Computed properties of PtNiSe4 (P2/m)

This crystal was derived from PtNiS4 (P2/m) by replacing S by Se.

How was it computed?
r2SCAN+D3(BJ): meta-GGA DFT (our DFT code), gave the structure
HSE06+D3(BJ): hybrid DFT (our DFT code), relaxed for itself
rVV10: plane-wave DFT (our DFT code), relaxed for itself
vdW-DF-cx: plane-wave DFT (VASP), relaxed for itself

Computing times, on virtual CPUs of a shared AMD EPYC server
Method | k-points | One run
r2SCAN+D3(BJ) (our DFT code) | 6×10×8 | 1.7 min on 1 CPU
rVV10 (our DFT code) | 6×10×8 | 70 s on 1 CPU
vdW-DF-cx (VASP) | 6×10×8 | not given
OFR2 (VASP) | 6×10×8 | not given
r2SCAN+rVV10 (VASP) | 6×10×8 | not given
M06-SX (VASP) | 3×6×4 | not given
HSE06+D3(BJ) (our DFT code) | 5×8×7 | 67 s on 4 CPUs
PBEsol+DMFT (w2dynamics) | 10×8×6 | not given
One run is the wall time to compute the 6-atom cell from scratch, at fixed geometry with those k-points, plus any analysis of its bands, orbitals and charges, which differs between methods. DMFT's k-points and times are for primitive cells, which can have fewer atoms, and one run covers its bands and all the iterations of its loop.

The properties listed below are for a state with no moment on Ni. HSE06+D3(BJ) (our DFT code): In tests on layered crystals, this functional made a layer's own lattice about 1% too small, and put the layers about 3% too close. HSE06+D3(BJ) tends to make a metal's bands too wide and its moments too large, so a GGA is often nearer to measurement. The density of states is a broadened average over interpolated bands, and can be 20% or more from the value at the Fermi level itself.

Where are the atoms?
The crystal is monoclinic (P2/m). Its primitive cell in POSCAR format:
PtNiSe4
1.0
6.2206 0 1.0975
0 3.6438 0
-0.8709 0 4.9581
Se Ni Pt
4 1 1
Direct
0.3242 0 0.7416
0.6758 0 0.2584
0.1554 0.5 0.2418
0.8446 0.5 0.7582
0 0 0
0.5 0.5 0

What does the calculation predict?
Property | r2SCAN+D3(BJ) | HSE06+D3(BJ) | rVV10 | vdW-DF-cx
Formation energy (eV/atom) | −0.375 | −0.400 | −0.292 | −0.336
Volume per atom (Å³) | 19.31 | 17.95 | 20.39 | 18.78
Bulk modulus (GPa) | n/a | n/a | 59 | n/a
Density of states at E_F (states/eV per atom) | 0.39 | 0.28 | 0.46 | 0.46
Shear modulus (GPa) | n/a | n/a | 27 | n/a
Highest phonon at Γ (cm⁻¹) | 268 | 295 | 237 | n/a

It has no band gap in r2SCAN+D3(BJ), and the states at the Fermi level are mainly Se p and Ni d. It has none in HSE06+D3(BJ) either. Dynamical mean-field theory (PBEsol+DMFT in w2dynamics; U = 8.9 eV and J = 0.93 eV on Ni d; a static U of 3 eV on Se p) describes the paramagnet at 600 K. Such results depend on U and J, and some true Mott insulators stay metals. The paramagnet is a Fermi liquid. It has a mass enhancement of 1.1 and no large unscreened d moment.

What is known of its stability?
At 0 K, r2SCAN+D3(BJ) finds no imaginary vibration at the zone centre.